Relaxed structures: YSeO3F

In YSeO3F, one Se atom in 4 was replaced by S or Ga. All runs used one cell of 24 atoms, in which the atoms and the lattice relaxed.

YSeO3F (P21/c), relaxed in r2SCAN:
{"group": "P2_1/c", "cell": {"a": 6.589, "b": 6.911, "c": 7.193, "beta": 98.97}, "sites": [["F", "4e", 0.1661, 0.1167, 0.0241], ["O", "4e", 0.1761, 0.032, 0.6495], ["O", "4e", 0.1782, 0.6958, 0.7804], ["O", "4e", 0.4881, 0.1849, 0.3602], ["Se", "4e", 0.3522, 0.6181, 0.2893], ["Y", "4e", 0.1407, 0.1399, 0.324]]}

YSeO3F (P21/c), relaxed in HSE12:
{"group": "P2_1/c", "cell": {"a": 6.569, "b": 6.934, "c": 7.204, "beta": 98.67}, "sites": [["F", "4e", 0.1644, 0.1223, 0.0259], ["O", "4e", 0.1764, 0.0277, 0.6504], ["O", "4e", 0.1777, 0.6953, 0.7783], ["O", "4e", 0.4884, 0.1836, 0.3568], ["Se", "4e", 0.3488, 0.6198, 0.289], ["Y", "4e", 0.1427, 0.1387, 0.3253]]}

S substituting for Se in YSeO3F (P21/c), 1 in 4, relaxed in r2SCAN:
24
Lattice="6.5458 -0.0068 0.0073 -0.0071 6.9011 -0.0077 -1.1268 -0.0068 7.1135" pbc="T T T"
F 1.043 0.854 0.195
O 3.094 4.684 1.034
O 1.034 3.315 1.065
Y 5.398 4.406 1.269
Se 4.027 0.802 1.501
O 5.162 2.091 1.579
S 1.922 4.306 1.928
O 0.933 5.51 1.914
Y 0.59 0.957 2.335
O 5.027 6.644 2.469
O 2.82 1.229 2.584
F 4.947 4.244 3.398
F 0.493 2.625 3.732
O 0.413 0.208 4.626
O 2.62 5.62 4.579
Y 4.843 5.924 4.814
Se 3.417 2.63 5.047
O 4.556 1.342 5.112
O 0.265 4.797 5.562
Se 1.402 6.081 5.63
Y -0.024 2.492 5.846
O 2.21 2.161 6.121
O 4.412 3.659 6.062
F 4.337 6.072 6.952

S substituting for Se in YSeO3F (P21/c), 1 in 4, relaxed in PBEsol:
24
Lattice="6.5239 -0.0086 0.002 -0.009 6.8395 -0.0086 -1.1287 -0.0073 7.0647" pbc="T T T"
F 1.067 0.82 0.192
O 3.087 4.664 1.007
O 1.025 3.268 1.055
Y 5.387 4.374 1.256
Se 4.004 0.79 1.477
O 5.161 2.074 1.547
S 1.921 4.267 1.918
O 0.912 5.465 1.909
Y 0.579 0.96 2.318
O 5.016 6.567 2.452
O 2.804 1.237 2.578
F 4.895 4.178 3.369
F 0.518 2.628 3.707
O 2.611 5.543 4.541
O 0.4 0.22 4.588
Y 4.827 5.86 4.779
Se 3.393 2.608 4.996
O 4.554 1.325 5.053
O 0.239 4.752 5.543
Se 1.399 6.032 5.604
Y -0.036 2.459 5.802
O 4.399 3.638 6.021
O 2.193 2.111 6.086
F 4.28 6.043 6.9

S substituting for Se in YSeO3F (P21/c), 1 in 4, relaxed in r2SCAN+rVV10:
24
Lattice="6.5218 -0.0078 -0.0186 -0.0082 6.8418 -0.0044 -1.1507 -0.0032 7.0614" pbc="T T T"
F 1.05 0.814 0.175
O 3.081 4.646 1.007
O 1.033 3.26 1.059
Y 5.38 4.365 1.247
Se 3.989 0.783 1.466
O 5.134 2.063 1.525
S 1.924 4.256 1.916
O 0.926 5.451 1.914
Y 0.576 0.953 2.307
O 4.994 6.57 2.437
O 2.802 1.228 2.564
F 4.902 4.176 3.368
F 0.49 2.635 3.69
O 2.587 5.567 4.52
O 0.397 0.227 4.584
Y 4.808 5.877 4.765
O 4.513 1.343 5.036
Se 3.365 2.624 4.986
O 0.244 4.768 5.541
Se 1.391 6.044 5.589
Y -0.054 2.476 5.794
O 4.366 3.65 6
O 2.178 2.141 6.077
F 4.28 6.052 6.893

S substituting for Se in YSeO3F (P21/c), 1 in 4, relaxed in HSE06:
24
Lattice="6.5419 -0.0053 0.0349 -0.0055 6.9545 -0.0123 -1.0962 -0.0117 7.1529" pbc="T T T"
F 1.031 0.908 0.222
O 1.03 3.385 1.068
O 3.092 4.722 1.062
Y 5.39 4.437 1.288
Se 4.057 0.826 1.533
O 5.167 2.117 1.635
S 1.906 4.36 1.933
O 0.937 5.565 1.91
Y 0.608 0.952 2.366
O 5.039 6.727 2.49
O 2.831 1.229 2.592
F 4.973 4.322 3.418
F 0.494 2.596 3.775
O 2.641 5.664 4.641
O 0.431 0.169 4.66
Y 4.853 5.971 4.853
Se 3.465 2.627 5.1
O 4.582 1.338 5.184
O 0.286 4.82 5.572
Se 1.4 6.106 5.66
Y 0.013 2.513 5.894
O 2.238 2.178 6.145
O 4.439 3.647 6.112
F 4.38 6.07 6.994

S substituting for Se in YSeO3F (P21/c), 1 in 4, relaxed in HSE12:
24
Lattice="6.5278 -0.006 0.0269 -0.0063 6.9304 -0.0111 -1.1025 -0.0104 7.1322" pbc="T T T"
F 1.029 0.9 0.216
O 1.029 3.367 1.068
O 3.081 4.703 1.059
Y 5.374 4.417 1.278
Se 4.044 0.817 1.521
O 5.151 2.103 1.618
S 1.901 4.34 1.929
O 0.934 5.54 1.908
Y 0.607 0.948 2.357
O 5.022 6.7 2.477
O 2.826 1.222 2.579
F 4.957 4.302 3.405
F 0.489 2.593 3.76
O 0.428 0.173 4.647
O 2.624 5.647 4.627
Y 4.834 5.954 4.833
Se 3.449 2.624 5.076
O 4.563 1.34 5.157
O 0.28 4.81 5.562
Se 1.391 6.091 5.645
Y 0.007 2.509 5.876
O 2.229 2.173 6.12
O 4.418 3.639 6.086
F 4.361 6.054 6.971

Ga substituting for Se in YSeO3F (P21/c), 1 in 4, spin-polarized, relaxed in r2SCAN:
24
Lattice="6.7411 -0.1129 -0.0203 -0.1159 6.7892 -0.0555 -1.1894 -0.0375 7.063" pbc="T T T"
F 1.208 0.643 0.098
O 0.855 3.033 0.945
O 3.43 4.856 1.029
Y 5.554 4.212 1.246
O 5.157 1.847 1.371
Se 4.062 0.565 1.595
Ga 1.821 4.423 1.559
O 0.542 5.533 2.035
Y 0.514 0.961 2.185
O 2.815 1.172 2.521
O 4.986 6.52 2.592
F 5.013 3.979 3.367
F 0.526 2.608 3.667
O 2.58 5.358 4.369
O 0.437 0.154 4.545
Y 4.92 5.655 4.801
Se 3.485 2.451 5.01
O 4.639 1.179 5.13
Se 1.407 5.943 5.435
O 0.234 4.689 5.609
Y -0.051 2.357 5.799
O 4.472 3.536 5.948
O 2.242 2.061 6.073
F 4.381 5.933 6.916

Ga substituting for Se in YSeO3F (P21/c), 1 in 4, spin-polarized, relaxed in PBEsol:
24
Lattice="6.7032 -0.0214 -0.0582 -0.0232 6.7541 0.0066 -1.2224 0.0101 7.0101" pbc="T T T"
F 1.276 0.634 0.146
O 3.475 4.831 0.827
O 0.858 3.026 0.936
Y 5.564 4.312 1.268
O 5.197 2.006 1.449
Ga 1.884 4.426 1.427
Se 4.034 0.744 1.52
O 0.662 5.514 2.117
Y 0.523 0.998 2.208
O 2.81 1.305 2.55
O 5.032 6.531 2.543
F 4.946 4.056 3.363
F 0.533 2.643 3.684
O 0.375 0.191 4.537
O 2.616 5.393 4.466
Y 4.927 5.742 4.758
O 4.628 1.29 5.004
Se 3.448 2.552 4.951
Se 1.422 5.95 5.522
O 0.233 4.698 5.66
Y -0.092 2.368 5.774
O 4.46 3.613 5.915
O 2.225 2.041 6.014
F 4.455 6.046 6.862

Ga substituting for Se in YSeO3F (P21/c), 1 in 4, spin-polarized, relaxed in HSE06:
24
Lattice="6.7372 -0.1729 0.0102 -0.1764 6.8056 -0.1058 -1.1568 -0.0781 7.1465" pbc="T T T"
F 1.189 0.666 0.096
O 0.861 3.057 0.953
O 3.41 5.026 1.137
Y 5.512 4.132 1.206
O 5.113 1.742 1.355
Ga 1.769 4.503 1.516
Se 4.081 0.431 1.678
O 0.436 5.56 1.941
Y 0.514 0.957 2.19
O 2.791 1.024 2.515
O 4.954 6.554 2.678
F 4.973 3.96 3.33
F 0.446 2.529 3.722
O 2.548 5.306 4.405
O 0.474 0.067 4.615
Y 4.893 5.567 4.844
Se 3.527 2.344 5.073
O 4.645 1.066 5.284
Se 1.384 5.911 5.456
O 0.24 4.65 5.672
Y -0.016 2.314 5.877
O 4.5 3.441 5.985
O 2.258 2.049 6.122
F 4.346 5.798 6.964

Ga substituting for Se in YSeO3F (P21/c), 1 in 4, spin-polarized, relaxed in HSE12:
24
Lattice="6.7214 -0.1801 0.0031 -0.1837 6.7835 -0.1064 -1.1615 -0.0776 7.1237" pbc="T T T"
F 1.177 0.656 0.085
O 0.865 3.045 0.951
O 3.393 5.026 1.146
Y 5.489 4.099 1.193
O 5.092 1.721 1.338
Ga 1.759 4.489 1.526
Se 4.068 0.409 1.665
O 0.422 5.537 1.938
Y 0.509 0.953 2.179
O 2.782 1 2.494
O 4.935 6.53 2.668
F 4.949 3.937 3.314
F 0.439 2.528 3.705
O 2.527 5.284 4.381
O 0.48 0.072 4.597
Y 4.872 5.547 4.821
Se 3.51 2.332 5.048
O 4.622 1.058 5.262
Se 1.373 5.894 5.431
O 0.232 4.642 5.651
Y -0.021 2.31 5.856
O 4.48 3.425 5.957
O 2.247 2.047 6.097
F 4.315 5.77 6.939
